Crystal record: Ti6PtIn (Pm-3)

The starting structure is a calculated one from the Open Quantum Materials Database.

r2SCAN: meta-GGA DFT (our DFT code), gave the structure
PBEsol: plane-wave DFT (our DFT code), relaxed for itself

Computing times, on virtual CPUs of a shared AMD EPYC server
Method | k-points | One run
r2SCAN (our DFT code) | 7×7×7 | 22 s on 1 CPU
PBEsol (our DFT code) | 7×7×7 | 19 s on 1 CPU
rSCAN (VASP) | 7×7×7 | not given
MS-B86bl (VASP) | 7×7×7 | not given
HSE06 (our DFT code) | 6×6×6 | 47 s on 4 CPUs
PBEsol+DMFT (w2dynamics) | 10×10×10 | not given
One run is the wall time to compute the 8-atom cell from scratch, at fixed geometry with those k-points, plus any analysis of its bands, orbitals and charges, which differs between methods. DMFT's k-points and times are for primitive cells, which can have fewer atoms, and one run covers its bands and all the iterations of its loop.

The resistivity is only the part that phonons cause in a perfect, ordered crystal, by the Boltzmann equation with harmonic phonons and no thermal expansion. In tests, half of 74 compounds measured 1.1 to 2 times r2SCAN's value, or 1.2 to 2.1 times PBEsol's, in part from their defects. A quarter measured more, carbides often several times as much, and a few about a third less than was computed. Spin-orbit coupling is left out, and can matter with Pt: in tests with Ta, W, Re, Ir and Pt, leaving it out put the resistivity 4 to 36% low. With a mean free path under about 3 nm a real metal's resistivity begins to saturate. That is left out, and may be why PBEsol puts titanium's and vanadium's about 25% high. Vanadium's is 60% high in r2SCAN, which makes its coupling too strong.

Method | Formation energy (eV/atom) | Volume per atom (Å³) | Resistivity from phonons at 300 K (mean over directions), in μΩ cm | Bulk modulus (GPa)
r2SCAN | −0.425 | 16.79 | 70.7 | n/a
PBEsol | −0.413 | 16.32 | 69.4 | 142

It has no band gap in r2SCAN, and the states at the Fermi level are mainly Ti d. It has none in HSE06 either. Dynamical mean-field theory (PBEsol+DMFT in w2dynamics; U = 3.7 eV and J = 0.57 eV on Ti d) describes the paramagnet at 600 K. Such results depend on U and J. The paramagnet is a Fermi liquid. It has a mass enhancement of 1.2 and no large unscreened d moment.

At 0 K, r2SCAN finds no imaginary vibration in a supercell of 64 atoms.

The crystal is cubic (Pm-3). Its primitive cell in extended XYZ format, in Å:
8
Lattice="5.1209 0 0 0 5.1209 0 0 0 5.1209" pbc="T T T"
Ti 1.228 0 2.56
Ti 3.893 0 2.56
Ti 2.56 1.228 0
Ti 2.56 3.893 0
Ti 0 2.56 1.228
Ti 0 2.56 3.893
In 2.56 2.56 2.56
Pt 0 0 0